Computed properties of CsNa6Sb (R-3m)

The starting structure is that of CsK3 (Fm-3m), with K replaced by Na and half of the Cs replaced by Sb in one ordered arrangement.

How was it computed?
PBEsol: plane-wave DFT (VASP), gave the structure
PET-OMat-S: machine-learned potential, relaxed for itself

Computing times, on virtual CPUs of a shared Intel Xeon server
Method | k-points | One run
PBEsol (VASP) | 8×8×8 | 3 min on 4 CPUs
LAK (VASP) | 8×8×8 | 32 min on 6 CPUs
PET-OMat-S | n/a | under 1 s on 1 CPU
One run is the wall time to compute the 8-atom cell from scratch, at fixed geometry with those k-points, plus any analysis of its bands, orbitals and charges, which differs between methods.

A machine-learned potential finds that this structure, once disturbed, distorts and gains at least 35 meV per atom. The density of states is a broadened average over interpolated bands, and can be 20% or more from the value at the Fermi level itself.

Where are the atoms?
{"space_group": "R-3m (No. 166, hexagonal axes)", "abc_angstrom": [5.401, 5.401, 38.126], "angles": [90, 90, 120], "sites": [["Na", "6c", 0, 0, 0.4147], ["Na", "6c", 0, 0, 0.1395], ["Na", "6c", 0, 0, 0.2248], ["Sb", "3b", 0, 0, 0.5], ["Cs", "3a", 0, 0, 0]]}

What is known of its stability?
At 0 K, PET-OMat-S finds almost no stiffness against one strain.

What does the calculation predict?
Property | Method and value
Formation energy (eV/atom) | PBEsol gives −0.129, PET-OMat-S gives −0.122
Volume per atom (Å³) | PBEsol gives 40.13, PET-OMat-S gives 41.95
Density of states at E_F (states/eV per atom) | PBEsol gives 0.22

It has no band gap in PBEsol, and the states at the Fermi level are mainly Na s and Sb p.